Relaxed structures from a DFT study of C on Pb's site in Pb2ZrTiO6 (R3m)

They can include metastable forms and reference structures, such as a clean host or a free molecule. Learned potentials proposed many of the starting structures, and made any amorphous part.

A periodic cell (1 C, 36 O, 11 Pb, 6 Ti and 6 Zr atoms, charge -3, net moment 1 μB), relaxed in DD-RSH-CAM:
60
Lattice="5.7339 -6.621 -4.7477 -2.867 8.2762 -4.7477 5.7339 6.621 4.7477" pbc="T T T"
O 4.182 2.498 -7.431
Ti 2.972 1.641 -6.291
O 5.961 -1.528 -5.344
O 4.285 5.644 -5.289
O 1.394 5.795 -5.306
O 4.234 0.799 -5.237
O 2.729 3.233 -5.182
O 7.071 5.715 -5.218
Pb 0.313 3.191 -4.883
Pb 5.955 3.385 -4.751
O 4.488 -3.604 -4.733
Pb 2.897 8.3 -4.714
Zr 5.682 0.006 -3.847
Zr 2.979 4.915 -3.824
Zr 8.71 5.07 -3.847
O 0.26 1.768 -3.014
O 4.193 -0.958 -2.893
O 7.153 4.065 -2.908
O 1.333 4.181 -2.904
O 1.443 9.019 -2.864
O 4.104 9.129 -2.877
O 7.145 -0.977 -2.83
O 5.76 1.73 -2.813
O 4.406 4.068 -2.767
O 2.793 6.699 -2.842
O 8.5 6.659 -2.699
O 7.057 9.002 -2.626
Pb 2.643 1.471 -2.453
Pb 8.494 1.819 -2.474
Pb 5.929 -3.241 -2.384
Pb 0.266 6.515 -2.399
Pb 6.043 6.692 -2.435
Pb 3.071 11.442 -2.436
Ti 0.023 3.302 -1.551
Ti 2.874 -1.715 -1.46
Ti 2.901 8.269 -1.454
Ti 8.674 -1.625 -1.412
Ti 5.66 3.265 -1.439
C 10.204 1.946 -0.789
O 2.873 -0.016 -0.591
O 7.215 2.481 -0.594
O 1.563 2.586 -0.603
O 2.821 9.93 -0.572
O 5.787 4.914 -0.477
O 7.141 7.364 -0.521
O 1.438 7.524 -0.542
O 4.275 7.494 -0.525
O 4.313 12.389 -0.522
O 8.338 -0.209 -0.365
O 4.405 2.456 -0.448
Pb 2.693 4.8 0.043
Pb 8.449 5.064 0.006
Zr 2.78 1.537 0.883
Zr 8.687 1.604 0.882
Zr 5.629 6.573 0.904
O 2.761 3.346 1.849
O 7.235 5.816 1.888
O 8.346 3.385 1.956
O 4.147 5.793 2.026
O 4.323 10.681 2.018

A periodic cell (1 C, 36 O, 11 Pb, 6 Ti and 6 Zr atoms, charge -4), relaxed in DD-RSH-CAM:
60
Lattice="5.7339 -6.621 -4.7477 -2.867 8.2762 -4.7477 5.7339 6.621 4.7477" pbc="T T T"
O 4.184 2.466 -7.441
Ti 2.965 1.626 -6.303
O 5.956 -1.553 -5.369
O 1.409 5.788 -5.365
O 4.214 0.766 -5.253
O 4.292 5.626 -5.326
O 2.727 3.197 -5.184
O 7.069 5.706 -5.239
Pb 0.318 3.171 -4.901
Pb 5.957 3.354 -4.788
O 4.402 -3.539 -4.725
Zr 5.734 0.007 -3.9
Zr 2.969 4.918 -3.88
Zr 8.68 5.053 -3.875
O 1.322 4.18 -2.955
O 4.22 -0.981 -2.942
O 5.685 1.724 -2.869
O 7.071 4.097 -2.913
O 2.782 6.692 -2.867
O 1.455 9.036 -2.91
O 4.103 9.114 -2.897
O 7.131 -1.019 -2.849
O 4.343 4.036 -2.793
O 8.474 6.64 -2.713
O 7.053 8.98 -2.602
Pb 8.707 1.777 -2.491
Pb 3.119 11.379 -2.493
Pb 5.854 -3.16 -2.435
Pb 2.898 1.631 -2.393
Pb 0.261 6.403 -2.448
Pb 6.023 6.672 -2.43
Ti 2.832 -1.703 -1.483
Ti -0.036 3.19 -1.536
Ti 5.737 3.277 -1.478
Ti 2.908 8.241 -1.486
Ti 8.683 -1.643 -1.444
C 10.249 1.884 -0.77
O 2.898 -0.019 -0.62
O 4.387 2.413 -0.55
O 7.188 2.464 -0.609
O 1.627 2.613 -0.617
O 1.411 7.512 -0.591
O 4.258 7.474 -0.56
O 2.803 9.927 -0.598
O 5.738 4.888 -0.504
O 7.103 7.357 -0.523
O 4.322 12.393 -0.505
O 8.342 -0.228 -0.384
Pb 5.772 0.054 0.01
Pb 2.724 4.747 -0.013
Pb 8.563 5.013 -0.002
Zr 8.765 1.575 0.825
Zr 2.759 1.523 0.881
Zr 5.702 6.553 0.916
O 5.904 8.387 1.722
O 2.815 3.339 1.819
O 7.23 5.74 1.901
O 8.349 3.352 1.956
O 4.143 5.825 2.017
O 4.281 10.678 1.996

A periodic cell (1 C, 36 O, 11 Pb, 6 Ti and 6 Zr atoms, charge +1, net moment 1 μB), relaxed in DD-RSH-CAM:
60
Lattice="5.7339 -6.621 -4.7477 -2.867 8.2762 -4.7477 5.7339 6.621 4.7477" pbc="T T T"
O 4.075 2.517 -8.085
O 2.966 0.027 -7.41
Ti 2.678 1.567 -6.191
O 5.663 -1.672 -5.401
O 4.421 0.96 -5.397
O 3.01 3.265 -5.264
O 1.421 5.779 -5.3
O 7.071 5.773 -5.273
O 4.251 5.853 -5.344
O 1.565 0.843 -5.039
Pb 5.557 3.307 -4.826
Pb 3.162 8.116 -4.817
C 6.387 -5.291 -4.321
Zr 5.633 0.014 -3.914
Zr 2.744 4.854 -3.856
Zr 8.49 5.14 -3.925
O 4.173 -0.91 -2.884
O 7.114 -0.95 -2.924
O 5.727 1.753 -2.908
O 7.169 4.046 -2.876
O 4.458 4.19 -2.925
O 3.019 6.661 -2.86
O 4.263 9.088 -2.943
Pb 2.598 1.453 -2.677
O 1.433 3.949 -2.695
O 1.552 8.992 -2.748
O 7.178 9.007 -2.616
Pb 8.358 1.719 -2.492
Pb 5.471 6.445 -2.49
Pb 3.249 11.427 -2.487
Pb 5.741 -3.048 -2.352
Pb -0.221 6.552 -2.436
Ti -0.26 3.371 -1.722
Ti 8.668 -1.686 -1.517
Ti 5.755 3.325 -1.548
Ti 2.834 8.211 -1.482
Ti 2.843 -1.572 -1.417
O 2.939 0.001 -0.552
O 8.468 -0.033 -0.603
O 7.107 2.487 -0.625
O 4.306 2.573 -0.594
O 9.905 2.575 -0.65
O 5.774 4.969 -0.574
O 4.399 7.461 -0.584
O 3.046 9.872 -0.582
O 4.336 12.362 -0.574
O 1.567 7.367 -0.502
O 1.141 2.153 -0.362
Pb 5.48 9.777 -0.231
Pb 8.492 4.791 -0.029
Pb 2.708 5.009 -0.006
Zr 8.788 1.515 0.843
Zr 3.275 1.687 0.809
Zr 5.633 6.542 0.934
O 2.774 3.315 1.843
O 8.467 3.316 1.807
O 4.088 5.7 1.849
O 4.393 10.753 1.796
O 7.226 5.78 1.949
O 5.719 8.355 1.875

A periodic cell (36 O, 12 Pb, 6 Ti and 6 Zr atoms), relaxed in HSE06:
60
Lattice="5.7339 -6.621 -4.7477 -2.867 8.2762 -4.7477 5.7339 6.621 4.7477" pbc="T T T"
O 4.284 2.421 -7.645
Ti 2.84 1.68 -6.239
O 5.763 -1.656 -5.313
O 4.342 0.842 -5.337
O 2.939 3.313 -5.318
O 1.429 5.82 -5.292
O 4.319 5.819 -5.328
O 7.154 5.815 -5.276
Pb 5.706 3.331 -4.75
Zr 5.702 0.016 -3.869
Zr 2.861 4.971 -3.876
Zr 8.61 4.967 -3.886
O 4.206 -0.88 -2.874
O 7.217 -0.886 -2.894
O 5.758 1.765 -2.878
O 1.403 4.07 -2.857
O 4.438 4.145 -2.894
O 7.149 4.061 -2.878
O 2.99 6.731 -2.879
O 8.725 6.71 -2.875
O 1.551 9.035 -2.862
O 7.303 9.043 -2.863
O 4.251 9.124 -2.914
Pb -0.148 6.68 -2.452
Pb 5.947 -3.247 -2.446
Pb 2.728 1.637 -2.447
Pb 8.533 1.71 -2.425
Pb 5.63 6.586 -2.442
Ti 2.934 -1.654 -1.488
Ti 8.683 -1.639 -1.481
Ti 0 3.345 -1.488
Ti 5.727 3.306 -1.489
Ti 2.847 8.262 -1.485
O 2.834 0.005 -0.58
O 8.569 0.01 -0.572
O 1.425 2.486 -0.565
O 4.328 2.514 -0.559
O 7.171 2.498 -0.577
O 10.047 2.508 -0.583
O 5.774 4.978 -0.594
O 4.344 7.467 -0.598
O 7.234 7.466 -0.552
O 2.946 9.938 -0.588
O 4.32 12.439 -0.59
O 1.508 7.457 -0.541
Pb 0.125 0.001 -0.014
Pb 5.866 0.012 -0.015
Pb 2.797 4.973 0
Pb 8.541 5 -0.022
Pb 5.722 9.907 0.001
Zr 2.948 1.658 0.87
Zr 8.693 1.666 0.872
Zr 5.701 6.607 0.876
O 7.242 5.777 1.85
O 2.796 3.403 1.876
O 8.533 3.415 1.871
O 4.198 5.739 1.881
O 5.779 8.369 1.859
O 4.429 10.722 1.856
Pb 5.957 3.236 2.292

A periodic cell (36 O, 12 Pb, 6 Ti and 6 Zr atoms), relaxed in DD-RSH-CAM:
60
Lattice="5.7339 -6.621 -4.7477 -2.867 8.2762 -4.7477 5.7339 6.621 4.7477" pbc="T T T"
O 4.289 2.431 -7.659
Ti 2.837 1.681 -6.241
O 4.334 0.835 -5.352
O 5.752 -1.665 -5.334
O 2.937 3.311 -5.329
O 1.438 5.824 -5.304
O 4.322 5.809 -5.346
O 7.155 5.819 -5.294
Pb 5.715 3.338 -4.734
Zr 5.7 0.019 -3.874
Zr 2.862 4.968 -3.879
Zr 8.607 4.97 -3.893
O 4.2 -0.874 -2.885
O 7.198 -0.9 -2.908
O 5.746 1.771 -2.888
O 1.389 4.065 -2.883
O 4.436 4.149 -2.901
O 7.133 4.068 -2.896
O 2.994 6.733 -2.894
O 8.724 6.709 -2.894
O 1.555 9.032 -2.879
O 7.309 9.041 -2.872
O 4.255 9.124 -2.923
Pb 5.965 -3.262 -2.431
Pb 2.742 1.626 -2.43
Pb 8.553 1.728 -2.406
Pb 5.629 6.572 -2.419
Pb -0.143 6.687 -2.438
Ti 2.942 -1.661 -1.495
Ti 8.688 -1.639 -1.484
Ti 0.001 3.345 -1.498
Ti 5.724 3.303 -1.496
Ti 2.842 8.263 -1.494
O 2.83 0.008 -0.603
O 8.574 0.008 -0.59
O 1.426 2.485 -0.598
O 4.329 2.503 -0.577
O 7.168 2.503 -0.599
O 10.043 2.498 -0.607
O 5.764 4.974 -0.602
O 1.491 7.461 -0.564
O 4.331 7.463 -0.606
O 7.225 7.463 -0.57
O 2.935 9.934 -0.606
O 4.332 12.424 -0.601
Pb 0.141 0.001 -0.003
Pb 5.88 0.004 -0.003
Pb 2.788 4.975 0.012
Pb 8.544 5.004 -0.003
Pb 5.721 9.903 0.017
Zr 2.955 1.657 0.868
Zr 8.707 1.656 0.871
Zr 5.693 6.603 0.874
O 7.242 5.777 1.835
O 5.779 8.363 1.841
O 4.41 10.706 1.846
O 2.792 3.405 1.86
O 8.533 3.414 1.857
O 4.18 5.748 1.871
Pb 5.976 3.232 2.304

A periodic cell (1 C, 36 O, 11 Pb, 6 Ti and 6 Zr atoms, charge +2), relaxed in r2SCAN:
60
Lattice="5.7339 -6.621 -4.7477 -2.867 8.2762 -4.7477 5.7339 6.621 4.7477" pbc="T T T"
O 3.307 0.407 -8.221
O 4.122 2.384 -7.727
Ti 2.756 1.702 -6.139
O 4.267 0.737 -5.418
O 7.083 5.74 -5.289
O 4.289 5.77 -5.338
O 1.362 5.86 -5.259
O 5.701 -1.728 -5.229
O 2.839 3.202 -5.156
Pb 5.761 3.443 -4.844
O -0.825 8.031 -4.794
Zr 8.62 4.937 -4.04
Zr 2.875 5.059 -3.962
Zr 5.626 0.085 -3.884
C -1.648 7.995 -3.817
O 7.115 -0.924 -2.866
O 5.843 1.828 -2.927
O 4.336 4.063 -2.868
O 1.446 9.026 -2.852
O 4.173 9.218 -2.857
O 4.161 -0.787 -2.759
O 1.397 4.128 -2.827
O 7.108 4.268 -2.795
O 2.968 6.742 -2.85
Pb 5.894 -2.98 -2.601
Pb 2.844 2.013 -2.594
O 7.139 8.897 -2.649
Pb 8.574 1.692 -2.47
Pb 0.207 6.336 -2.396
Pb 5.629 6.615 -2.407
Ti 2.83 -1.875 -1.674
Ti 8.686 -1.622 -1.495
Ti 0.002 3.21 -1.465
Ti 5.798 3.371 -1.533
Ti 2.843 8.277 -1.532
O 4.342 12.034 -0.755
O 4.345 2.336 -0.612
O 10.032 2.442 -0.56
O 1.501 2.532 -0.579
O 4.328 7.492 -0.566
O 8.423 -0.008 -0.529
O 7.158 2.521 -0.549
O 5.632 4.935 -0.505
O 7.243 7.23 -0.536
O 1.502 7.32 -0.549
O 2.731 9.861 -0.463
Pb 8.607 4.978 -0.174
Pb 5.897 0.111 -0.126
Pb 2.793 5.153 -0.089
Pb 5.702 9.935 -0.075
Zr 2.985 1.808 0.801
Zr 8.787 1.529 0.861
Zr 5.729 6.598 0.959
O 8.708 3.386 1.806
O 2.787 3.393 1.912
O 7.194 5.61 1.91
O 4.102 5.822 1.898
O 5.765 8.406 1.863
O 4.357 10.798 1.9
Pb 5.884 3.189 2.104

A periodic cell (1 C, 36 O, 11 Pb, 6 Ti and 6 Zr atoms), relaxed in r2SCAN:
60
Lattice="5.7339 -6.621 -4.7477 -2.867 8.2762 -4.7477 5.7339 6.621 4.7477" pbc="T T T"
O 3.85 2.548 -7.961
O 3.018 -0.021 -7.414
Ti 2.751 1.555 -6.203
O 4.533 0.997 -5.459
O 5.704 -1.668 -5.362
O 1.392 5.745 -5.256
O 7.064 5.732 -5.265
O 4.259 5.848 -5.278
O 3.015 3.231 -5.195
O 1.708 0.726 -4.947
Pb 5.575 3.332 -4.89
C 5.946 -5.184 -4.151
Zr 8.537 5.082 -3.989
Zr 5.642 0.02 -3.942
Zr 2.78 4.918 -3.885
O 4.178 -0.906 -2.888
O 5.679 1.762 -2.898
O 4.491 4.202 -2.909
O 4.273 9.121 -2.937
O 7.107 -0.914 -2.85
O 7.25 3.988 -2.837
O 3.02 6.681 -2.808
Pb 2.606 1.576 -2.741
O 1.441 9.002 -2.732
Pb 8.353 1.799 -2.585
O 1.568 3.935 -2.587
Pb -0.201 6.548 -2.555
Pb 5.536 6.517 -2.537
Pb 5.759 -2.964 -2.394
O 6.975 8.83 -2.378
Ti -0.173 3.362 -1.736
Ti 8.665 -1.688 -1.534
Ti 2.816 -1.577 -1.463
Ti 5.671 3.306 -1.54
Ti 2.85 8.218 -1.513
O 9.779 2.674 -0.811
O 7.021 2.407 -0.579
O 4.186 2.588 -0.55
O 5.79 4.961 -0.56
O 4.473 7.498 -0.593
O 3.032 9.875 -0.558
O 4.345 12.309 -0.604
O 2.865 -0.022 -0.507
O 8.521 -0.04 -0.542
O 1.633 7.356 -0.436
Pb 5.552 9.803 -0.39
O 0.918 2.126 -0.257
Pb 6.072 0.035 -0.11
Pb 8.499 4.801 -0.135
Pb 2.721 4.997 -0.08
Zr 9.048 1.51 0.776
Zr 3.052 1.632 0.812
Zr 5.67 6.534 0.932
O 4.502 10.797 1.743
O 8.566 3.258 1.783
O 4.101 5.688 1.839
O 2.658 3.319 1.871
O 5.817 8.352 1.884
O 7.202 5.677 1.964
Pb 6.157 3.086 2.098
